Relaxed structures: HfSiO4

In HfSiO4, one Si atom in 4 (site 1 of 2) was replaced by B, Al or Fe. All runs used one cell of 24 atoms, in which the atoms and the lattice relaxed.

B substituting for Si (site 1 of 2) in HfSiO4 (P21), 1 in 4, spin-polarized, relaxed in PBEsol:
24
Lattice="-7.7947 0.0552 -0.0528 -0.053 -0.0787 -7.6229 0.0556 -7.6158 -0.0792" pbc="T T T"
Hf -2.002 -4.213 -7.372
O -4.379 -1.168 -7.371
O -0.627 -5.305 -6.601
O -6.374 -6.821 -6.431
O -2.694 -3.151 -5.907
Si -7.404 -5.902 -5.56
Hf -3.783 -1.619 -5.599
O -6.556 -4.684 -4.879
O -5.425 -2.232 -4.774
O -2.55 -0.26 -4.821
O -0.339 -6.849 -4.384
B -1.534 -7.455 -3.862
Si -6.068 -3.466 -3.923
O -2.438 -6.448 -3.262
O -7.33 -2.9 -3.09
O -4.859 -4.023 -2.982
O -1.311 -0.931 -2.876
Hf -3.928 -5.58 -2.286
Si -0.469 -2.034 -2.07
O -5.349 -6.811 -1.976
O -1.47 -3.071 -1.295
O -7.342 -1.322 -0.946
O -3.342 -5.259 -0.482
Hf -5.933 -0.169 -0.309

Al substituting for Si (site 1 of 2) in HfSiO4 (P21), 1 in 4, spin-polarized, relaxed in PBEsol:
24
Lattice="-8.0791 0.0073 -0.0247 -0.0247 0.0875 -8.0238 0.0071 -8.1405 0.0874" pbc="T T T"
Hf -1.902 -4.103 -7.869
O -4.677 -0.946 -7.386
O -0.804 -5.406 -6.939
O -6.986 -7.161 -6.666
O -2.494 -2.914 -6.489
Si -7.957 -6.14 -5.848
Hf -3.965 -1.85 -5.836
O -7.087 -4.998 -5.073
O -5.459 -2.876 -5.098
O -0.733 -7.021 -4.774
O -3.121 -0.596 -4.666
Si -6.276 -3.92 -4.164
Al -1.799 -7.943 -3.74
O -5.184 -4.697 -3.251
O -7.328 -3.094 -3.242
O -0.948 -1.06 -2.966
O -2.621 -6.759 -2.753
Si -0.134 -2.208 -2.18
Hf -4.183 -5.873 -2.065
O -5.458 -7.163 -1.422
O -1.094 -3.228 -1.349
O -7.256 -1.478 -1.098
O -3.522 -4.945 -0.504
Hf -6.172 -0.171 -0.155

Fe substituting for Si (site 1 of 2) in HfSiO4 (P21), 1 in 4, spin-polarized, relaxed in PBEsol:
24
Lattice="-8.2207 0.0357 -0.0609 -0.0615 0.0632 -7.7673 0.0367 -8.1167 0.0578" pbc="T T T"
Hf -2.096 -4.123 -7.527
O -4.76 -0.755 -6.965
O -7.026 -6.832 -6.837
O -0.957 -5.382 -6.608
O -3.04 -3.147 -6.166
Si -8.041 -6.103 -5.794
Hf -4.237 -1.832 -5.457
O -7.252 -4.999 -4.903
O -5.879 -2.687 -4.861
O -0.432 -7.33 -4.79
O -3.188 -0.83 -4.158
Si -6.536 -3.878 -3.976
Fe -1.732 -7.976 -3.76
O -2.589 -6.5 -3.417
O -5.317 -4.592 -3.169
O -7.642 -3.247 -2.972
O -0.838 -0.989 -2.8
Hf -4.129 -5.889 -2.358
Si -0.119 -2.175 -1.942
O -5.231 -7.322 -1.724
O -1.178 -2.973 -1.003
O -7.24 -1.446 -1.022
O -3.376 -5.138 -0.763
Hf -6.112 -0.065 -0.273
